Computed properties of Ca2Mg2CuSe5 (Imm2)

Ca2Mg2CuSe5 was derived from Mg4CuO5 (Immm) by replacing O by Se, then replacing 50% of the Mg by Ca in an ordered pattern.

How was it computed?
Structure relaxed by r2SCAN in the program VASP. Also run on that structure: the hybrid HSE06 (VASP). Relaxed separately: PBEsol (GPAW) and the machine-learned potential PET-MAD-S 1.6.

Computing times, on virtual CPUs of a shared Intel Xeon server
Method | k-points | One run
r2SCAN (VASP) | 8×8×8 | not given
r2SCAN (GPAW) | 8×8×8 | 27 min on 8 CPUs
PBEsol (GPAW) | 8×8×8 | 6.9 min on 8 CPUs
revTPSS (VASP) | 8×8×8 | not given
TASK (VASP) | 8×8×8 | not given
HSE06 (VASP) | 8×8×8 | not given
PET-MAD-S 1.6 | n/a | under 1 s on 1 CPU
One run is the wall time to compute the 10-atom cell from scratch, at fixed geometry with those k-points, plus any analysis of its bands, orbitals and charges, which differs between methods. HSE06 (VASP) takes its exact exchange from every second k-point along each axis.

A machine-learned potential finds that this structure, once disturbed, distorts and gains at least 19 meV per atom. HSE06 tends to make a metal's bands too wide and its moments too large, so a GGA is often nearer to measurement. The density of states is a broadened average over interpolated bands, and can be 20% or more from the value at the Fermi level itself.

Where are the atoms?
data_Ca2Mg2CuSe5
_symmetry_space_group_name_H-M 'Imm2'
_symmetry_Int_Tables_number 44
_cell_length_a 3.949
_cell_length_b 5.658
_cell_length_c 19.895
_cell_angle_alpha 90
_cell_angle_beta 90
_cell_angle_gamma 90
loop_
_atom_site_label
_atom_site_fract_x
_atom_site_fract_y
_atom_site_fract_z
Se1 0.5 0 0.4892
Se2 0 0.5 0.4172
Se3 0.5 0 0.0988
Se4 0 0.5 0.2014
Se5 0.5 0 0.3
Ca1 0 0 0.8058
Mg1 0 0 0.197
Ca2 0 0 0.5953
Mg2 0 0 0.3987
Cu1 0 0 0.9965

What does the calculation predict?
Method | Formation energy (eV/atom) | Volume per atom (Å³) | Density of states within 0.4 eV of E_F (states/eV per atom)
r2SCAN | −1.414 | 22.23 | 0.38
HSE06 | n/a | n/a | 0.24
PBEsol | −1.223 | 21.63 | 0.39
PET-MAD-S 1.6 | −1.429 | 22.24 | n/a

It has no band gap in r2SCAN, and the states at the Fermi level are mainly Se p and Cu d. It has none in HSE06 either.

What is known of its stability?
At 0 K, PET-MAD-S 1.6 finds it unstable, with imaginary vibration at the zone centre (down to 66i cm⁻¹).